Relaxed structures: ScNiBi2

Hydrostatic pressure was applied to ScNiBi2. The atoms and the lattice relaxed at each pressure.

ScNiBi2 (P4/nmm), unstable to distortion according to a learned potential, relaxed in r2SCAN (VASP):
{"group": "P4/nmm", "origin": 2, "cell": {"a": 4.458, "c": 8.984}, "sites": [["Bi", "2b", 0.25, 0.75, 0.5], ["Bi", "2c", 0.25, 0.25, 0.1552], ["Ni", "2a", 0.25, 0.75, 0], ["Sc", "2c", 0.25, 0.25, 0.7804]]}

ScNiBi2 (P4/nmm), at 0.5 GPa, relaxed in r2SCAN (VASP):
{"group": "P4/nmm", "origin": 2, "cell": {"a": 4.45, "c": 8.958}, "sites": [["Bi", "2b", 0.25, 0.75, 0.5], ["Bi", "2c", 0.25, 0.25, 0.1557], ["Ni", "2a", 0.25, 0.75, 0], ["Sc", "2c", 0.25, 0.25, 0.7801]]}

ScNiBi2 (P4/nmm), at 0.5 GPa, relaxed in PBEsol (VASP):
{"group": "P4/nmm", "origin": 2, "cell": {"a": 4.417, "c": 8.806}, "sites": [["Bi", "2b", 0.25, 0.75, 0.5], ["Bi", "2c", 0.25, 0.25, 0.1612], ["Ni", "2a", 0.25, 0.75, 0], ["Sc", "2c", 0.25, 0.25, 0.7823]]}

ScNiBi2 (P4/nmm), at 1 GPa, relaxed in r2SCAN (VASP):
{"group": "P4/nmm", "origin": 2, "cell": {"a": 4.441, "c": 8.933}, "sites": [["Bi", "2b", 0.25, 0.75, 0.5], ["Bi", "2c", 0.25, 0.25, 0.1563], ["Ni", "2a", 0.25, 0.75, 0], ["Sc", "2c", 0.25, 0.25, 0.7799]]}

ScNiBi2 (P4/nmm), at 1 GPa, relaxed in PBEsol (VASP):
{"group": "P4/nmm", "origin": 2, "cell": {"a": 4.409, "c": 8.783}, "sites": [["Bi", "2b", 0.25, 0.75, 0.5], ["Bi", "2c", 0.25, 0.25, 0.1617], ["Ni", "2a", 0.25, 0.75, 0], ["Sc", "2c", 0.25, 0.25, 0.782]]}

ScNiBi2 (P4/nmm), at 1.5 GPa, relaxed in r2SCAN (VASP):
{"group": "P4/nmm", "origin": 2, "cell": {"a": 4.433, "c": 8.909}, "sites": [["Bi", "2b", 0.25, 0.75, 0.5], ["Bi", "2c", 0.25, 0.25, 0.1568], ["Ni", "2a", 0.25, 0.75, 0], ["Sc", "2c", 0.25, 0.25, 0.7796]]}

ScNiBi2 (P4/nmm), at 1.5 GPa, relaxed in PBEsol (VASP):
{"group": "P4/nmm", "origin": 2, "cell": {"a": 4.401, "c": 8.76}, "sites": [["Bi", "2b", 0.25, 0.75, 0.5], ["Bi", "2c", 0.25, 0.25, 0.1621], ["Ni", "2a", 0.25, 0.75, 0], ["Sc", "2c", 0.25, 0.25, 0.7817]]}

ScNiBi2 (P4/nmm), at 2 GPa, relaxed in r2SCAN (VASP):
{"group": "P4/nmm", "origin": 2, "cell": {"a": 4.425, "c": 8.886}, "sites": [["Bi", "2b", 0.25, 0.75, 0.5], ["Bi", "2c", 0.25, 0.25, 0.1573], ["Ni", "2a", 0.25, 0.75, 0], ["Sc", "2c", 0.25, 0.25, 0.7794]]}

ScNiBi2 (P4/nmm), at 2 GPa, relaxed in PBEsol (VASP):
{"group": "P4/nmm", "origin": 2, "cell": {"a": 4.394, "c": 8.738}, "sites": [["Bi", "2b", 0.25, 0.75, 0.5], ["Bi", "2c", 0.25, 0.25, 0.1626], ["Ni", "2a", 0.25, 0.75, 0], ["Sc", "2c", 0.25, 0.25, 0.7815]]}
